Relaxed structures: VCo3Se4

In VCo3Se4, every Se atom was replaced by S or Te. Each began in the structure of VCo3Se4, and the atoms and the lattice relaxed within its symmetry.

VCo3Se4 (P-43m), relaxed in LDA (VASP):
{"group": "P-43m", "cell": {"a": 5.181}, "sites": [["Co", "3c", 0, 0.5, 0.5], ["Se", "4e", 0.2388, 0.2388, 0.2388], ["V", "1b", 0.5, 0.5, 0.5]]}

VCo3Se4 (P-43m), relaxed in rSCAN (VASP):
{"group": "P-43m", "cell": {"a": 5.298}, "sites": [["Co", "3c", 0, 0.5, 0.5], ["Se", "4e", 0.244, 0.244, 0.244], ["V", "1b", 0.5, 0.5, 0.5]]}

VCo3Se4 (P-43m), relaxed in HSE06 (our DFT code):
{"group": "P-43m", "cell": {"a": 5.282}, "sites": [["Co", "3c", 0, 0.5, 0.5], ["Se", "4e", 0.2463, 0.2463, 0.2463], ["V", "1b", 0.5, 0.5, 0.5]]}

VCo3S4 (P-43m), relaxed in PBEsol (our DFT code):
{"group": "P-43m", "cell": {"a": 5.046}, "sites": [["Co", "3c", 0, 0.5, 0.5], ["S", "4e", 0.2486, 0.2486, 0.2486], ["V", "1b", 0.5, 0.5, 0.5]]}

VCo3S4 (P-43m), relaxed in LDA (VASP):
{"group": "P-43m", "cell": {"a": 4.995}, "sites": [["Co", "3c", 0, 0.5, 0.5], ["S", "4e", 0.2467, 0.2467, 0.2467], ["V", "1b", 0.5, 0.5, 0.5]]}

VCo3S4 (P-43m), relaxed in rSCAN (VASP):
{"group": "P-43m", "cell": {"a": 5.095}, "sites": [["Co", "3c", 0, 0.5, 0.5], ["S", "4e", 0.2511, 0.2511, 0.2511], ["V", "1b", 0.5, 0.5, 0.5]]}

VCo3S4 (P-43m), relaxed in HSE06 (our DFT code):
{"group": "P-43m", "cell": {"a": 5.101}, "sites": [["Co", "3c", 0, 0.5, 0.5], ["S", "4e", 0.2549, 0.2549, 0.2549], ["V", "1b", 0.5, 0.5, 0.5]]}

VCo3Te4 (P-43m), relaxed in PBEsol (our DFT code):
{"group": "P-43m", "cell": {"a": 5.524}, "sites": [["Co", "3c", 0, 0.5, 0.5], ["Te", "4e", 0.2323, 0.2323, 0.2323], ["V", "1b", 0.5, 0.5, 0.5]]}

VCo3Te4 (P-43m), relaxed in LDA (VASP):
{"group": "P-43m", "cell": {"a": 5.478}, "sites": [["Co", "3c", 0, 0.5, 0.5], ["Te", "4e", 0.2316, 0.2316, 0.2316], ["V", "1b", 0.5, 0.5, 0.5]]}

VCo3Te4 (P-43m), relaxed in rSCAN (VASP):
{"group": "P-43m", "cell": {"a": 5.619}, "sites": [["Co", "3c", 0, 0.5, 0.5], ["Te", "4e", 0.2376, 0.2376, 0.2376], ["V", "1b", 0.5, 0.5, 0.5]]}

VCo3Te4 (P-43m), relaxed in HSE06 (our DFT code):
{"group": "P-43m", "cell": {"a": 5.558}, "sites": [["Co", "3c", 0, 0.5, 0.5], ["Te", "4e", 0.2364, 0.2364, 0.2364], ["V", "1b", 0.5, 0.5, 0.5]]}

VCo3S4 (P-43m), held on the lattice of VCo3Se4, relaxed in r2SCAN (our DFT code):
{"group": "P-43m", "cell": {"a": 5.297}, "sites": [["Co", "3c", 0, 0.5, 0.5], ["S", "4e", 0.2617, 0.2617, 0.2617], ["V", "1b", 0.5, 0.5, 0.5]]}

VCo3S4 (P-43m), held on the lattice of VCo3Se4, relaxed in PBEsol (our DFT code):
{"group": "P-43m", "cell": {"a": 5.231}, "sites": [["Co", "3c", 0, 0.5, 0.5], ["S", "4e", 0.2589, 0.2589, 0.2589], ["V", "1b", 0.5, 0.5, 0.5]]}

VCo3S4 (P-43m), held on the lattice of VCo3Se4, relaxed in LDA (VASP):
{"group": "P-43m", "cell": {"a": 5.18}, "sites": [["Co", "3c", 0, 0.5, 0.5], ["S", "4e", 0.2572, 0.2572, 0.2572], ["V", "1b", 0.5, 0.5, 0.5]]}

VCo3S4 (P-43m), held on the lattice of VCo3Se4, relaxed in rSCAN (VASP):
{"group": "P-43m", "cell": {"a": 5.298}, "sites": [["Co", "3c", 0, 0.5, 0.5], ["S", "4e", 0.2619, 0.2619, 0.2619], ["V", "1b", 0.5, 0.5, 0.5]]}

VCo3S4 (P-43m), held on the lattice of VCo3Se4, relaxed in HSE06 (our DFT code):
{"group": "P-43m", "cell": {"a": 5.283}, "sites": [["Co", "3c", 0, 0.5, 0.5], ["S", "4e", 0.2649, 0.2649, 0.2649], ["V", "1b", 0.5, 0.5, 0.5]]}
